Relaxed structures: Co2NiB

In Co2NiB, one B atom in 8 was replaced by C or N. All runs used one cell of 32 atoms, in which the atoms and the lattice relaxed.

C substituting for B in Co2NiB (C2), 1 in 8, spin-polarized, relaxed in PBEsol:
32
Lattice="-4.2069 4.1067 2.0332 4.2459 4.1358 2.0538 -0.0202 0.0079 -8.19" pbc="T T T"
Ni -1.521 1.805 -7.119
B 0.253 2.45 -6.194
Co -1.164 4.032 -6.073
Co -3.365 4.82 -5.175
Co -0.736 0.854 -5.099
Co 3.343 3.436 -5.149
Co 0.194 2.974 -4.157
Co -0.173 5.283 -4.144
B -1.736 3.844 -4.04
B 1.757 4.412 -4.032
Ni -2.404 5.616 -3.163
Ni 2.406 2.622 -3.136
Ni -1.526 1.777 -3.035
Ni 1.561 6.491 -3.039
B 0.245 2.439 -2.107
B -0.234 5.827 -2.093
Co -1.166 3.961 -1.968
Co 1.188 4.315 -1.959
Co -3.361 4.809 -1.101
Co -0.732 0.849 -1.005
Co 3.37 3.377 -1.044
Co 0.743 7.38 -1.014
Co 0.211 2.977 -0.056
Co -0.199 5.284 0.004
B -1.734 3.827 0.061
B 1.765 4.393 0.054
Ni 2.435 2.59 0.934
Ni -2.461 5.596 0.915
Ni 1.566 6.468 1.059
Co 1.196 4.322 2.121
C -0.155 5.824 2.051
Co 0.734 7.351 3.055

N substituting for B in Co2NiB (C2), 1 in 8, spin-polarized, relaxed in PBEsol:
32
Lattice="-4.1935 4.1229 2.0073 4.2282 4.1178 2.0881 -0.0797 0.0345 -8.2608" pbc="T T T"
Ni -1.559 1.855 -7.191
B 0.19 2.475 -6.254
Co -1.19 4.137 -6.17
Co 1.16 4.287 -6.09
Co -3.387 4.887 -5.272
Co -0.78 0.886 -5.161
Co 3.304 3.456 -5.174
Co 0.116 2.951 -4.187
B -1.781 3.886 -4.1
B 1.725 4.402 -4.065
Co -0.188 5.247 -4.136
Ni 2.329 2.624 -3.183
Ni -2.44 5.655 -3.243
Ni -1.604 1.785 -3.062
Ni 1.534 6.539 -3.061
B -0.289 5.849 -2.162
B 0.198 2.436 -2.137
Co -1.23 3.942 -2.011
Co 1.129 4.32 -2.025
Co -3.391 4.815 -1.16
Co 3.255 3.438 -1.134
Co -0.756 0.862 -1.032
Co 0.692 7.408 -1.033
Co -0.242 5.308 -0.174
Co 0.217 3.007 -0.058
B -1.734 3.833 0.028
B 1.714 4.398 0.066
Ni 2.501 2.575 0.899
Ni -2.483 5.613 0.854
Ni 1.44 6.422 1.082
N -0.006 5.758 2.353
Co 0.755 7.383 3.087
